Magnetic moments of Be15V6Ni8 (Fm-3m)

The starting structure is that of Be15Nb6Ni8 (Fm-3m), with Nb replaced by V.

VASP relaxed the atoms and the lattice in PBE, with PBE PAW potentials (Be, V_pv, Ni_pv), a 520 eV cutoff, Gaussian smearing of 0.1 eV and 5×5×5 k-points along the computed cell's own vectors. The spins are collinear and spin–orbit coupling is left out, so no moment has an orbital part. An atom's moment is the part within a sphere round it, so the atoms' moments needn't add up to the cell's.

Computing times, on virtual CPUs of a shared server
Method | k-points | Work | Runs | Total CPU time
PBE (VASP) | 5×5×5 | 1 cell of 29 atoms, relaxed | 5 | 3.1 h
A total includes any relaxation, mostly from another method's geometry, and further runs for band edges, spin states, other properties or references, whose cells and meshes can differ.

The PBE formation energy is against the pure elements, each relaxed by the same method, and has no fitted corrections. In a test on known compounds, such values lay typically 0.05 eV per atom from measured enthalpies, and over 0.18 in one case of ten. It doesn't show whether the crystal is stable against other compounds.

The crystal is cubic, Fm-3m (No. 225), with a = 10.362 Å. These and the sites are of the conventional cell, and the computed one has 29 atoms.

Element | Site | Position | Spin moment in PBE (μB)
Be | 32f | 0.1706, 0.1706, 0.3294 | 0.00
Be | 24d | 0, 1/4, 1/4 | 0.00
Be | 4a | 0, 0, 0 | 0.00
V | 24e | 0, 0, 0.3021 | 0.00
Ni | 32f | 0.1222, 0.1222, 0.1222 | 0.00

Property | Method and value
Net spin moment of the 29-atom cell | PBE gives 0.00 μB
Formation energy | PBE gives −0.316 eV/atom
Volume | PBE gives 9.59 Å³ per atom

In PBE the state given has no atom with a moment of 0.1 μB or more, and no gap or one of under 0.1 eV. Its spins started with sizes of 2.5 μB on V and 1.5 μB on Ni. The crystal was first relaxed from a start with parallel spins, and two other patterns of signs were then tried at that geometry. Both ended with much the same moments as the first. An order that wasn't tried may lie lower. The relaxation kept the symmetry of the atoms and their starting spins. Any distortions of under 0.02 Å were then averaged out.